Relaxed structures: AgCuIn2S2Te2

In AgCuIn2S2Te2, every In atom was replaced by Al, Ga or Bi. Each began in the structure of AgCuIn2S2Te2, and the atoms and the lattice relaxed within its symmetry.

AgCuIn2S2Te2 (C2), relaxed in LDA (VASP):
{"group": "C2", "cell": {"a": 8.236, "b": 11.852, "c": 5.889, "beta": 134.35}, "sites": [["Ag", "2a", 0, 0.0156, 0], ["Cu", "2b", 0, 0.2131, 0.5], ["In", "2a", 0, 0.4993, 0], ["In", "2b", 0, 0.7323, 0.5], ["S", "4c", 0.2433, 0.1192, 0.5097], ["Te", "4c", 0.2366, 0.3567, 0.9498]]}

AgCuIn2S2Te2 (C2), relaxed in r2SCAN+D4 (our DFT code):
{"group": "C2", "cell": {"a": 8.363, "b": 11.954, "c": 5.973, "beta": 134.04}, "sites": [["Ag", "2a", 0, 0.0176, 0], ["Cu", "2b", 0, 0.212, 0.5], ["In", "2a", 0, 0.4986, 0], ["In", "2b", 0, 0.733, 0.5], ["S", "4c", 0.2484, 0.6195, 0.4804], ["Te", "4c", 0.2364, 0.3559, 0.9541]]}

AgCuIn2S2Te2 (C2), relaxed in HISS (our DFT code):
{"group": "C2", "cell": {"a": 8.433, "b": 11.933, "c": 5.978, "beta": 133.96}, "sites": [["Ag", "2a", 0, 0.0145, 0], ["Cu", "2b", 0, 0.2132, 0.5], ["In", "2a", 0, 0.4992, 0], ["In", "2b", 0, 0.7327, 0.5], ["S", "4c", 0.2393, 0.6193, 0.4743], ["Te", "4c", 0.237, 0.3569, 0.9623]]}

AgCuAl2S2Te2 (C2), relaxed in r2SCAN (our DFT code):
{"group": "C2", "cell": {"a": 8.195, "b": 11.23, "c": 5.775, "beta": 133.56}, "sites": [["Ag", "2a", 0, 0.017, 0], ["Al", "2a", 0, 0.5031, 0], ["Al", "2b", 0, 0.7257, 0.5], ["Cu", "2b", 0, 0.2145, 0.5], ["S", "4c", 0.2154, 0.6194, 0.4492], ["Te", "4c", 0.2385, 0.3564, 0.9879]]}

AgCuAl2S2Te2 (C2), relaxed in PBEsol (our DFT code):
{"group": "C2", "cell": {"a": 8.088, "b": 11.25, "c": 5.73, "beta": 133.93}, "sites": [["Ag", "2a", 0, 0.0172, 0], ["Al", "2a", 0, 0.5029, 0], ["Al", "2b", 0, 0.726, 0.5], ["Cu", "2b", 0, 0.2132, 0.5], ["S", "4c", 0.2233, 0.6196, 0.4571], ["Te", "4c", 0.2384, 0.3568, 0.9824]]}

AgCuAl2S2Te2 (C2), relaxed in optPBE-vdW (VASP):
{"group": "C2", "cell": {"a": 8.316, "b": 11.336, "c": 5.838, "beta": 133.49}, "sites": [["Ag", "2a", 0, 0.0159, 0], ["Al", "2a", 0, 0.5031, 0], ["Al", "2b", 0, 0.7259, 0.5], ["Cu", "2b", 0, 0.215, 0.5], ["S", "4c", 0.213, 0.6193, 0.4479], ["Te", "4c", 0.2388, 0.3568, 0.9887]]}

AgCuAl2S2Te2 (C2), relaxed in HSE06 (our DFT code):
{"group": "C2", "cell": {"a": 8.281, "b": 11.198, "c": 5.803, "beta": 133.61}, "sites": [["Ag", "2a", 0, 0.0137, 0], ["Al", "2a", 0, 0.5035, 0], ["Al", "2b", 0, 0.7252, 0.5], ["Cu", "2b", 0, 0.217, 0.5], ["S", "4c", 0.2117, 0.6192, 0.448], ["Te", "4c", 0.2392, 0.3572, 0.9927]]}

AgCuAl2S2Te2 (C2), relaxed in HISS (our DFT code):
{"group": "C2", "cell": {"a": 8.275, "b": 11.151, "c": 5.792, "beta": 133.61}, "sites": [["Ag", "2a", 0, 0.0128, 0], ["Al", "2a", 0, 0.5037, 0], ["Al", "2b", 0, 0.7248, 0.5], ["Cu", "2b", 0, 0.2182, 0.5], ["S", "4c", 0.2098, 0.619, 0.4467], ["Te", "4c", 0.2393, 0.3572, 0.9947]]}

AgCuAl2S2Te2 (C2), relaxed in LDA (CP2K):
{"group": "C2", "cell": {"a": 8.029, "b": 11.182, "c": 5.686, "beta": 133.95}, "sites": [["Ag", "2a", 0, 0.0191, 0], ["Al", "2a", 0, 0.5022, 0], ["Al", "2b", 0, 0.7264, 0.5], ["Cu", "2b", 0, 0.2117, 0.5], ["S", "4c", 0.2225, 0.6195, 0.4561], ["Te", "4c", 0.2387, 0.3568, 0.9829]]}

AgCuGa2S2Te2 (C2), relaxed in r2SCAN (our DFT code):
{"group": "C2", "cell": {"a": 8.177, "b": 11.326, "c": 5.752, "beta": 133.39}, "sites": [["Ag", "2a", 0, 0.0194, 0], ["Cu", "2b", 0, 0.2121, 0.5], ["Ga", "2a", 0, 0.4996, 0], ["Ga", "2b", 0, 0.7301, 0.5], ["S", "4c", 0.2208, 0.6191, 0.4534], ["Te", "4c", 0.2383, 0.3563, 0.9803]]}

AgCuGa2S2Te2 (C2), relaxed in optPBE-vdW (VASP):
{"group": "C2", "cell": {"a": 8.3, "b": 11.532, "c": 5.829, "beta": 133.43}, "sites": [["Ag", "2a", 0, 0.0185, 0], ["Cu", "2b", 0, 0.2116, 0.5], ["Ga", "2a", 0, 0.4991, 0], ["Ga", "2b", 0, 0.7311, 0.5], ["S", "4c", 0.2218, 0.619, 0.4552], ["Te", "4c", 0.2382, 0.3568, 0.9779]]}

AgCuGa2S2Te2 (C2), relaxed in LDA (CP2K):
{"group": "C2", "cell": {"a": 8.032, "b": 11.276, "c": 5.657, "beta": 133.65}, "sites": [["Ag", "2a", 0, 0.0201, 0], ["Cu", "2b", 0, 0.2103, 0.5], ["Ga", "2a", 0, 0.4992, 0], ["Ga", "2b", 0, 0.7304, 0.5], ["S", "4c", 0.2275, 0.6191, 0.4607], ["Te", "4c", 0.2383, 0.3569, 0.9753]]}

AgCuBi2S2Te2 (C2), unstable to distortion according to a learned potential, relaxed in PBEsol (our DFT code):
{"group": "C2", "cell": {"a": 8.361, "b": 11.552, "c": 6.212, "beta": 129.9}, "sites": [["Ag", "2a", 0, 0.0143, 0], ["Bi", "2a", 0, 0.4964, 0], ["Bi", "2b", 0, 0.2001, 0.5], ["Cu", "2b", 0, 0.7145, 0.5], ["S", "4c", 0.2199, 0.6336, 0.9287], ["Te", "4c", 0.2056, 0.8598, 0.4472]]}

AgCuBi2S2Te2 (C2), unstable to distortion according to a learned potential, relaxed in LDA (VASP):
{"group": "C2", "cell": {"a": 8.318, "b": 11.251, "c": 6.211, "beta": 129.86}, "sites": [["Ag", "2a", 0, 0.0146, 0], ["Bi", "2a", 0, 0.4954, 0], ["Bi", "2b", 0, 0.195, 0.5], ["Cu", "2b", 0, 0.7159, 0.5], ["S", "4c", 0.2208, 0.6351, 0.927], ["Te", "4c", 0.2052, 0.8605, 0.4448]]}

AgCuBi2S2Te2 (C2), unstable to distortion according to a learned potential, relaxed in optPBE-vdW (VASP):
{"group": "C2", "cell": {"a": 8.556, "b": 12.015, "c": 6.311, "beta": 130.0}, "sites": [["Ag", "2a", 0, 0.0137, 0], ["Bi", "2a", 0, 0.4972, 0], ["Bi", "2b", 0, 0.2049, 0.5], ["Cu", "2b", 0, 0.714, 0.5], ["S", "4c", 0.2186, 0.6319, 0.9322], ["Te", "4c", 0.2094, 0.8592, 0.4532]]}

AgCuBi2S2Te2 (C2), unstable to distortion according to a learned potential, relaxed in r2SCAN+D4 (our DFT code):
{"group": "C2", "cell": {"a": 8.369, "b": 11.598, "c": 6.247, "beta": 129.36}, "sites": [["Ag", "2a", 0, 0.0138, 0], ["Bi", "2a", 0, 0.4954, 0], ["Bi", "2b", 0, 0.2, 0.5], ["Cu", "2b", 0, 0.7152, 0.5], ["S", "4c", 0.2166, 0.6341, 0.9298], ["Te", "4c", 0.21, 0.8597, 0.4495]]}

AgCuBi2S2Te2 (C2), unstable to distortion according to a learned potential, relaxed in HSE06 (our DFT code):
{"group": "C2", "cell": {"a": 8.386, "b": 11.834, "c": 6.288, "beta": 129.42}, "sites": [["Ag", "2a", 0, 0.0114, 0], ["Bi", "2a", 0, 0.4963, 0], ["Bi", "2b", 0, 0.206, 0.5], ["Cu", "2b", 0, 0.7133, 0.5], ["S", "4c", 0.2177, 0.6322, 0.9388], ["Te", "4c", 0.2121, 0.8603, 0.4541]]}

AgCuBi2S2Te2 (C2), unstable to distortion according to a learned potential, relaxed in HISS (our DFT code):
{"group": "C2", "cell": {"a": 8.316, "b": 11.487, "c": 6.352, "beta": 128.78}, "sites": [["Ag", "2a", 0, 0.011, 0], ["Bi", "2a", 0, 0.4934, 0], ["Bi", "2b", 0, 0.2032, 0.5], ["Cu", "2b", 0, 0.7128, 0.5], ["S", "4c", 0.216, 0.6338, 0.9431], ["Te", "4c", 0.2135, 0.8621, 0.453]]}

AgCuGa2S2Te2 (C2), held on the lattice of AgCuIn2S2Te2, relaxed in r2SCAN (our DFT code):
{"group": "C2", "cell": {"a": 8.401, "b": 12.008, "c": 5.999, "beta": 134.06}, "sites": [["Ag", "2a", 0, 0.0107, 0], ["Cu", "2b", 0, 0.219, 0.5], ["Ga", "2a", 0, 0.5021, 0], ["Ga", "2b", 0, 0.7285, 0.5], ["S", "4c", 0.2192, 0.6193, 0.4519], ["Te", "4c", 0.238, 0.3565, 0.9881]]}

AgCuGa2S2Te2 (C2), held on the lattice of AgCuIn2S2Te2, relaxed in PBEsol (our DFT code):
{"group": "C2", "cell": {"a": 8.306, "b": 11.969, "c": 5.937, "beta": 134.24}, "sites": [["Ag", "2a", 0, 0.0112, 0], ["Cu", "2b", 0, 0.2165, 0.5], ["Ga", "2a", 0, 0.5021, 0], ["Ga", "2b", 0, 0.7295, 0.5], ["S", "4c", 0.2292, 0.6193, 0.4622], ["Te", "4c", 0.2373, 0.357, 0.9806]]}

AgCuGa2S2Te2 (C2), held on the lattice of AgCuIn2S2Te2, relaxed in optPBE-vdW (VASP):
{"group": "C2", "cell": {"a": 8.507, "b": 12.239, "c": 6.066, "beta": 134.04}, "sites": [["Ag", "2a", 0, 0.0097, 0], ["Cu", "2b", 0, 0.2183, 0.5], ["Ga", "2a", 0, 0.5022, 0], ["Ga", "2b", 0, 0.7294, 0.5], ["S", "4c", 0.2225, 0.6192, 0.4557], ["Te", "4c", 0.2374, 0.357, 0.9845]]}

AgCuGa2S2Te2 (C2), held on the lattice of AgCuIn2S2Te2, relaxed in HSE06 (our DFT code):
{"group": "C2", "cell": {"a": 8.46, "b": 12.013, "c": 6.006, "beta": 134.04}, "sites": [["Ag", "2a", 0, 0.006, 0], ["Cu", "2b", 0, 0.2257, 0.5], ["Ga", "2a", 0, 0.5025, 0], ["Ga", "2b", 0, 0.7265, 0.5], ["S", "4c", 0.2121, 0.6183, 0.449], ["Te", "4c", 0.2399, 0.3574, 0.9965]]}

AgCuGa2S2Te2 (C2), held on the lattice of AgCuIn2S2Te2, relaxed in HISS (our DFT code):
{"group": "C2", "cell": {"a": 8.433, "b": 11.933, "c": 5.979, "beta": 133.98}, "sites": [["Ag", "2a", 0, 0.0061, 0], ["Cu", "2b", 0, 0.2277, 0.5], ["Ga", "2a", 0, 0.5024, 0], ["Ga", "2b", 0, 0.7256, 0.5], ["S", "4c", 0.2079, 0.6177, 0.4457], ["Te", "4c", 0.2409, 0.3574, 0.0008]]}

AgCuGa2S2Te2 (C2), held on the lattice of AgCuIn2S2Te2, relaxed in LDA (CP2K):
{"group": "C2", "cell": {"a": 8.26, "b": 11.891, "c": 5.909, "beta": 134.32}, "sites": [["Ag", "2a", 0, 0.9869, 0], ["Cu", "2b", 0, 0.2848, 0.5], ["Ga", "2a", 0, 0.4981, 0], ["Ga", "2b", 0, 0.7707, 0.5], ["S", "4c", 0.2332, 0.3808, 0.4635], ["Te", "4c", 0.243, 0.1429, 0.9806]]}
